Relaxed structures: Sr2FeTaO6

Biaxial strain was applied to Sr2FeTaO6 in the (001) plane. Positive strain is tensile. Indices refer to the conventional cell of the ordered crystal (P4/mmm). The atoms and the rest of the lattice relaxed, so that the only stress is the imposed one.

Sr2FeTaO6 (P4/mmm), spin-polarized, unstable to distortion according to a learned potential, relaxed in r2SCAN (VASP):
{"group": "P4/mmm", "cell": {"a": 3.961, "c": 8.1}, "sites": [["Fe", "1d", 0.5, 0.5, 0.5], ["O", "2e", 0, 0.5, 0.5], ["O", "2f", 0, 0.5, 0], ["O", "2h", 0.5, 0.5, 0.2416], ["Sr", "2g", 0, 0, 0.2818], ["Ta", "1c", 0.5, 0.5, 0]]}

Sr2FeTaO6 (P4/mmm), spin-polarized, unstable to distortion according to a learned potential, relaxed in vdW-DF-cx (SIESTA):
{"group": "P4/mmm", "cell": {"a": 3.931, "c": 8.014}, "sites": [["Fe", "1d", 0.5, 0.5, 0.5], ["O", "2e", 0, 0.5, 0.5], ["O", "2f", 0, 0.5, 0], ["O", "2h", 0.5, 0.5, 0.2444], ["Sr", "2g", 0, 0, 0.2801], ["Ta", "1c", 0.5, 0.5, 0]]}

Sr2FeTaO6 (P4/mmm), +1% biaxial strain in the (001) plane, spin-polarized, relaxed in r2SCAN (VASP):
{"group": "P4/mmm", "cell": {"a": 4.001, "c": 8.04}, "sites": [["Fe", "1d", 0.5, 0.5, 0.5], ["O", "2e", 0, 0.5, 0.5], ["O", "2f", 0, 0.5, 0], ["O", "2h", 0.5, 0.5, 0.2424], ["Sr", "2g", 0, 0, 0.2818], ["Ta", "1c", 0.5, 0.5, 0]]}

Sr2FeTaO6 (P4/mmm), +1% biaxial strain in the (001) plane, spin-polarized, relaxed in PBEsol (Quantum ESPRESSO):
{"group": "P4/mmm", "cell": {"a": 3.962, "c": 7.933}, "sites": [["Fe", "1d", 0.5, 0.5, 0.5], ["O", "2e", 0, 0.5, 0.5], ["O", "2f", 0, 0.5, 0], ["O", "2h", 0.5, 0.5, 0.2459], ["Sr", "2g", 0, 0, 0.2821], ["Ta", "1c", 0.5, 0.5, 0]]}

Sr2FeTaO6 (P4/mmm), +1% biaxial strain in the (001) plane, spin-polarized, relaxed in vdW-DF-cx (SIESTA):
{"group": "P4/mmm", "cell": {"a": 3.97, "c": 7.953}, "sites": [["Fe", "1d", 0.5, 0.5, 0.5], ["O", "2e", 0, 0.5, 0.5], ["O", "2f", 0, 0.5, 0], ["O", "2h", 0.5, 0.5, 0.2453], ["Sr", "2g", 0, 0, 0.2799], ["Ta", "1c", 0.5, 0.5, 0]]}

Sr2FeTaO6 (P4/mmm), +2% biaxial strain in the (001) plane, spin-polarized, relaxed in r2SCAN (VASP):
{"group": "P4/mmm", "cell": {"a": 4.04, "c": 7.985}, "sites": [["Fe", "1d", 0.5, 0.5, 0.5], ["O", "2e", 0, 0.5, 0.5], ["O", "2f", 0, 0.5, 0], ["O", "2h", 0.5, 0.5, 0.243], ["Sr", "2g", 0, 0, 0.2819], ["Ta", "1c", 0.5, 0.5, 0]]}

Sr2FeTaO6 (P4/mmm), +2% biaxial strain in the (001) plane, spin-polarized, relaxed in PBEsol (Quantum ESPRESSO):
{"group": "P4/mmm", "cell": {"a": 4.001, "c": 7.871}, "sites": [["Fe", "1d", 0.5, 0.5, 0.5], ["O", "2e", 0, 0.5, 0.5], ["O", "2f", 0, 0.5, 0], ["O", "2h", 0.5, 0.5, 0.2469], ["Sr", "2g", 0, 0, 0.2819], ["Ta", "1c", 0.5, 0.5, 0]]}

Sr2FeTaO6 (P4/mmm), +2% biaxial strain in the (001) plane, spin-polarized, relaxed in vdW-DF-cx (SIESTA) (doubtful):
{"group": "P4/mmm", "cell": {"a": 4.009, "c": 7.895}, "sites": [["Fe", "1d", 0.5, 0.5, 0.5], ["O", "2e", 0, 0.5, 0.5], ["O", "2f", 0, 0.5, 0], ["O", "2h", 0.5, 0.5, 0.2462], ["Sr", "2g", 0, 0, 0.2797], ["Ta", "1c", 0.5, 0.5, 0]]}

Sr2FeTaO6 (P4/mmm), +3% biaxial strain in the (001) plane, spin-polarized, relaxed in r2SCAN (VASP):
{"group": "P4/mmm", "cell": {"a": 4.08, "c": 7.935}, "sites": [["Fe", "1d", 0.5, 0.5, 0.5], ["O", "2e", 0, 0.5, 0.5], ["O", "2f", 0, 0.5, 0], ["O", "2h", 0.5, 0.5, 0.2436], ["Sr", "2g", 0, 0, 0.2818], ["Ta", "1c", 0.5, 0.5, 0]]}

Sr2FeTaO6 (P4/mmm), +3% biaxial strain in the (001) plane, spin-polarized, relaxed in PBEsol (Quantum ESPRESSO):
{"group": "P4/mmm", "cell": {"a": 4.04, "c": 7.821}, "sites": [["Fe", "1d", 0.5, 0.5, 0.5], ["O", "2e", 0, 0.5, 0.5], ["O", "2f", 0, 0.5, 0], ["O", "2h", 0.5, 0.5, 0.2476], ["Sr", "2g", 0, 0, 0.2819], ["Ta", "1c", 0.5, 0.5, 0]]}

Sr2FeTaO6 (P4/mmm), +3% biaxial strain in the (001) plane, spin-polarized, relaxed in vdW-DF-cx (SIESTA) (doubtful):
{"group": "P4/mmm", "cell": {"a": 4.049, "c": 7.825}, "sites": [["Fe", "1d", 0.5, 0.5, 0.5], ["O", "2e", 0, 0.5, 0.5], ["O", "2f", 0, 0.5, 0], ["O", "2h", 0.5, 0.5, 0.2475], ["Sr", "2g", 0, 0, 0.2797], ["Ta", "1c", 0.5, 0.5, 0]]}

Sr2FeTaO6 (P4/mmm), +3% biaxial strain in the (001) plane, other dimensions held, spin-polarized, relaxed in r2SCAN (VASP):
{"group": "P4/mmm", "cell": {"a": 4.08, "c": 8.1}, "sites": [["Fe", "1d", 0.5, 0.5, 0.5], ["O", "2e", 0, 0.5, 0.5], ["O", "2f", 0, 0.5, 0], ["O", "2h", 0.5, 0.5, 0.2412], ["Sr", "2g", 0, 0, 0.2825], ["Ta", "1c", 0.5, 0.5, 0]]}

Sr2FeTaO6 (P4/mmm), +3% biaxial strain in the (001) plane, other dimensions held, spin-polarized, relaxed in PBEsol (Quantum ESPRESSO):
{"group": "P4/mmm", "cell": {"a": 4.04, "c": 8.002}, "sites": [["Fe", "1d", 0.5, 0.5, 0.5], ["O", "2e", 0, 0.5, 0.5], ["O", "2f", 0, 0.5, 0], ["O", "2h", 0.5, 0.5, 0.2438], ["Sr", "2g", 0, 0, 0.2828], ["Ta", "1c", 0.5, 0.5, 0]]}

Sr2FeTaO6 (P4/mmm), +3% biaxial strain in the (001) plane, other dimensions held, spin-polarized, relaxed in vdW-DF-cx (SIESTA):
{"group": "P4/mmm", "cell": {"a": 4.049, "c": 8.014}, "sites": [["Fe", "1d", 0.5, 0.5, 0.5], ["O", "2e", 0, 0.5, 0.5], ["O", "2f", 0, 0.5, 0], ["O", "2h", 0.5, 0.5, 0.2436], ["Sr", "2g", 0, 0, 0.2803], ["Ta", "1c", 0.5, 0.5, 0]]}
